Relaxed structures: NaLiNb2Se4

Films of NaLiNb2Se4 with (10-10) faces were cut to different thicknesses. Each has the bulk's composition, and bare surfaces. The in-plane lattice was held at the bulk's, and all atoms relaxed.

The (10-10) surface of NaLiNb2Se4 (P-3m1), 6.1 Å film, relaxed in r2SCAN (VASP):
16
Lattice="3.5425 0 0 0 14.1739 0 0 0 18.0482" pbc="T T F"
Se 0 2.157 6.37
Se 0 5.328 6.434
Na 1.771 0.144 7.191
Li 1.771 6.863 7.423
Nb 1.771 3.706 7.576
Nb 1.771 10.512 8.024
Se 0 8.684 8.408
Se 0 12.337 8.446
Se 1.771 1.837 9.602
Se 1.771 5.49 9.641
Nb 0 3.662 10.024
Nb 0 10.467 10.472
Li 0 7.311 10.625
Na 0 14.03 10.857
Se 1.771 8.846 11.614
Se 1.771 12.017 11.679

The (10-10) surface of NaLiNb2Se4 (P-3m1), 6.1 Å film, relaxed in PBEsol (GPAW):
16
Lattice="3.4943 0 0 0 14.2062 0 0 0 18.0482" pbc="T T F"
Se 0 2.191 6.438
Se 0 5.302 6.484
Na 1.747 0.135 7.218
Li 1.747 6.87 7.452
Nb 1.747 3.72 7.645
Nb 1.747 10.519 7.925
Se 0 8.708 8.395
Se 0 12.322 8.441
Se 1.747 1.884 9.608
Se 1.747 5.499 9.653
Nb 0 3.688 10.123
Nb 0 10.486 10.403
Li 0 7.336 10.596
Na 0 14.071 10.831
Se 1.747 8.904 11.564
Se 1.747 12.016 11.61

The (10-10) surface of NaLiNb2Se4 (P-3m1), 9.1 Å film, relaxed in r2SCAN (VASP):
24
Lattice="3.5425 0 0 0 14.1739 0 0 0 21.0771" pbc="T T F"
Se 0 2.157 6.289
Se 0 5.354 6.357
Na 1.771 0.134 7.102
Nb 1.771 3.725 7.382
Li 1.771 6.883 7.395
Se 0 8.619 8.348
Nb 1.771 10.492 8.342
Se 0 12.364 8.296
Se 1.771 2.05 9.429
Se 1.771 5.341 9.486
Na 0 0 10.539
Li 0 7.087 10.539
Nb 0 10.494 10.48
Nb 0 3.68 10.597
Se 1.771 8.833 11.592
Se 1.771 12.124 11.648
Nb 1.771 3.682 12.735
Se 0 5.555 12.729
Se 0 1.81 12.781
Li 1.771 7.291 13.682
Nb 1.771 10.449 13.695
Na 1.771 14.04 13.975
Se 0 8.82 14.721
Se 0 12.017 14.788

The (10-10) surface of NaLiNb2Se4 (P-3m1), 9.1 Å film, relaxed in PBEsol (GPAW):
24
Lattice="3.4943 0 0 0 14.2062 0 0 0 21.0771" pbc="T T F"
Se 0 2.166 6.408
Se 0 5.343 6.447
Na 1.747 0.136 7.198
Nb 1.747 3.732 7.504
Li 1.747 6.862 7.474
Nb 1.747 10.472 7.998
Se 0 8.656 8.433
Se 0 12.305 8.395
Se 1.747 2.103 9.538
Se 1.747 5.325 9.579
Nb 0 10.502 10.386
Na 0 0 10.539
Li 0 7.103 10.539
Nb 0 3.705 10.691
Se 1.747 8.882 11.499
Se 1.747 12.104 11.539
Se 0 5.55 12.644
Se 0 1.901 12.682
Nb 1.747 3.734 13.079
Li 1.747 7.344 13.604
Nb 1.747 10.474 13.573
Na 1.747 14.07 13.879
Se 0 8.863 14.63
Se 0 12.04 14.67

The (10-10) surface of NaLiNb2Se4 (P-3m1), 12.1 Å film, relaxed in r2SCAN (VASP):
32
Lattice="3.5425 0 0 0 14.1739 0 0 0 24.106" pbc="T T F"
Se 0 2.155 6.293
Se 0 5.354 6.331
Na 1.771 0.142 7.038
Li 1.771 6.837 7.336
Nb 1.771 3.731 7.409
Se 0 12.335 8.233
Se 0 8.602 8.334
Nb 1.771 10.468 8.273
Se 1.771 2.077 9.431
Se 1.771 5.347 9.48
Na 0 0.011 10.437
Nb 0 10.471 10.435
Nb 0 3.702 10.477
Li 0 7.079 10.519
Se 1.771 8.809 11.568
Se 1.771 12.135 11.57
Se 0 2.039 12.537
Se 0 5.365 12.538
Li 1.771 7.095 13.587
Nb 1.771 10.472 13.629
Nb 1.771 3.703 13.671
Na 1.771 14.163 13.669
Se 0 8.827 14.626
Se 0 12.097 14.675
Nb 0 3.706 15.833
Se 1.771 5.571 15.772
Se 1.771 1.839 15.873
Nb 0 10.443 16.697
Li 0 7.337 16.77
Na 0 14.032 17.068
Se 1.771 8.82 17.775
Se 1.771 12.019 17.813

The (10-10) surface of NaLiNb2Se4 (P-3m1), 12.1 Å film, relaxed in PBEsol (GPAW):
32
Lattice="3.4943 0 0 0 14.2062 0 0 0 24.106" pbc="T T F"
Se 0 2.169 6.416
Se 0 5.345 6.43
Na 1.747 0.124 7.137
Li 1.747 6.858 7.417
Nb 1.747 3.743 7.525
Nb 1.747 10.451 7.997
Se 0 12.276 8.4
Se 0 8.65 8.46
Se 1.747 2.092 9.511
Se 1.747 5.368 9.552
Nb 0 10.49 10.42
Na 0 0.032 10.494
Nb 0 3.719 10.539
Li 0 7.063 10.568
Se 1.747 8.86 11.525
Se 1.747 12.118 11.531
Se 0 2.088 12.575
Se 0 5.346 12.581
Li 1.747 7.143 13.538
Nb 1.747 10.488 13.567
Na 1.747 14.174 13.612
Nb 1.747 3.716 13.686
Se 0 8.838 14.554
Se 0 12.115 14.595
Se 1.747 5.557 15.646
Se 1.747 1.931 15.706
Nb 0 3.755 16.109
Nb 0 10.463 16.581
Li 0 7.348 16.689
Na 0 14.082 16.969
Se 1.747 8.861 17.676
Se 1.747 12.037 17.69

The (10-10) surface of NaLiNb2Se4 (P-3m1), 15.1 Å film, relaxed in r2SCAN (VASP):
40
Lattice="3.5425 0 0 0 14.1739 0 0 0 27.1349" pbc="T T F"
Se 0 2.154 6.276
Se 0 5.351 6.311
Na 1.771 0.153 7.017
Li 1.771 6.823 7.305
Nb 1.771 3.729 7.396
Nb 1.771 10.465 8.235
Se 0 12.328 8.206
Se 0 8.606 8.308
Se 1.771 2.076 9.422
Se 1.771 5.353 9.463
Na 0 0.024 10.398
Nb 0 10.468 10.414
Nb 0 3.706 10.482
Li 0 7.023 10.484
Se 1.771 8.804 11.543
Se 1.771 12.134 11.533
Se 0 2.054 12.516
Se 0 5.353 12.534
Nb 1.771 3.699 13.533
Na 1.771 0 13.567
Li 1.771 7.087 13.567
Nb 1.771 10.475 13.602
Se 0 8.821 14.601
Se 0 12.12 14.619
Se 1.771 2.04 15.602
Se 1.771 5.37 15.592
Nb 0 3.706 16.72
Li 0 7.151 16.651
Nb 0 10.468 16.653
Na 0 14.15 16.737
Se 1.771 8.821 17.672
Se 1.771 12.098 17.713
Se 0 5.568 18.827
Se 0 1.845 18.929
Nb 1.771 3.709 18.9
Nb 1.771 10.445 19.739
Li 1.771 7.35 19.83
Na 1.771 14.021 20.118
Se 0 8.823 20.824
Se 0 12.02 20.858

The (10-10) surface of NaLiNb2Se4 (P-3m1), 15.1 Å film, relaxed in PBEsol (GPAW):
40
Lattice="3.4943 0 0 0 14.2062 0 0 0 27.1349" pbc="T T F"
Se 0 2.173 6.413
Se 0 5.348 6.424
Na 1.747 0.125 7.118
Li 1.747 6.856 7.408
Nb 1.747 3.747 7.521
Nb 1.747 10.453 7.987
Se 0 12.268 8.402
Se 0 8.658 8.461
Se 1.747 2.1 9.51
Se 1.747 5.377 9.545
Nb 0 10.485 10.439
Na 0 0.042 10.465
Nb 0 3.73 10.548
Li 0 7.05 10.55
Se 1.747 8.852 11.533
Se 1.747 12.117 11.531
Se 0 2.086 12.554
Se 0 5.37 12.571
Na 1.747 0 13.567
Nb 1.747 3.722 13.565
Li 1.747 7.103 13.567
Nb 1.747 10.484 13.57
Se 0 8.836 14.564
Se 0 12.121 14.58
Se 1.747 2.089 15.603
Se 1.747 5.354 15.602
Li 0 7.156 16.584
Nb 0 10.476 16.587
Nb 0 3.721 16.696
Na 0 14.164 16.67
Se 1.747 8.829 17.59
Se 1.747 12.106 17.624
Se 0 1.938 18.733
Se 0 5.548 18.674
Nb 1.747 3.753 19.148
Nb 1.747 10.459 19.614
Li 1.747 7.35 19.727
Na 1.747 14.081 20.017
Se 0 8.859 20.711
Se 0 12.033 20.721
